Computed properties of Rb2ZrClI2Br3 (Fmm2)

This crystal was derived from Rb2ZrClBr5 (I4mm) by replacing 40% of the Br by I in an ordered pattern.

Structure relaxed by HSE06 in our DFT code. Relaxed separately: r2SCAN (our DFT code), r2SCAN+rVV10+SOC (our DFT code) and the machine-learned potential PET-MAD-S 1.6.

Computing times, on virtual CPUs of a shared AMD EPYC server
Method | k-points | One run
HSE06 (our DFT code) | 3×3×3 | 64 s on 2 CPUs
r2SCAN (our DFT code) | 5×5×5 | 1.9 min on 1 CPU
mBEEF (VASP) | 5×5×5 | not given
r2SCAN+rVV10+SOC (our DFT code) | 5×5×5 | 1.9 min on 2 CPUs
B3PW91 (VASP) | 2×2×2 | not given
PET-MAD-S 1.6 | n/a | under 1 s on 1 CPU
One run is the wall time to compute the 9-atom cell from scratch, at fixed geometry with those k-points, plus any analysis of its bands, orbitals and charges, which differs between methods. Semilocal runs correct the energies, forces and stresses of HSE06 (our DFT code) and B3PW91 (VASP) for a coarse k-mesh, and a single run's time leaves them out.

A machine-learned potential finds that this structure, once disturbed, distorts and gains at least 6 meV per atom. The formation energy's elemental references include the Br2 molecule and the I2 molecule.

The crystal is orthorhombic (Fmm2). Its primitive cell in extended XYZ format, in Å:
9
Lattice="-3.9486 3.9486 5.4582 3.9486 -3.9486 5.4582 4.0613 4.0613 -5.4582" pbc="T T T"
Cl 0 0 10.637
Br 0 0 5.587
Br -1.853 1.853 8.191
Br 1.853 -1.853 8.191
I 2.044 2.044 -2.741
I 2.018 2.018 2.717
Rb 4.005 0.056 5.448
Rb 0.056 4.005 5.448
Zr 0 0 8.204

Zr has 3 Br at 2.62, 1 Cl at 2.43 and 2 I at 2.89 Å.

Property | Method and value
Band gap (eV) | HSE06 gives 3.31, r2SCAN gives 2.55, r2SCAN+rVV10+SOC gives 2.26
Formation energy (eV/atom) | HSE06 gives −1.758, r2SCAN gives −1.894, r2SCAN+rVV10+SOC gives −1.970, PET-MAD-S 1.6 gives −1.901
Volume per atom (Å³) | HSE06 gives 38.90, r2SCAN gives 37.51, r2SCAN+rVV10+SOC gives 35.60, PET-MAD-S 1.6 gives 37.14
Harmonic-mean hole mass (m_e) | r2SCAN gives 0.94, r2SCAN+rVV10+SOC gives 0.84

In HSE06 the gap is nearly direct. LDA in the program VASP disagrees on the volume per atom, giving 32.85 Å³.

At 0 K, HSE06 finds it unstable, with imaginary vibration at the zone centre (down to 27i cm⁻¹).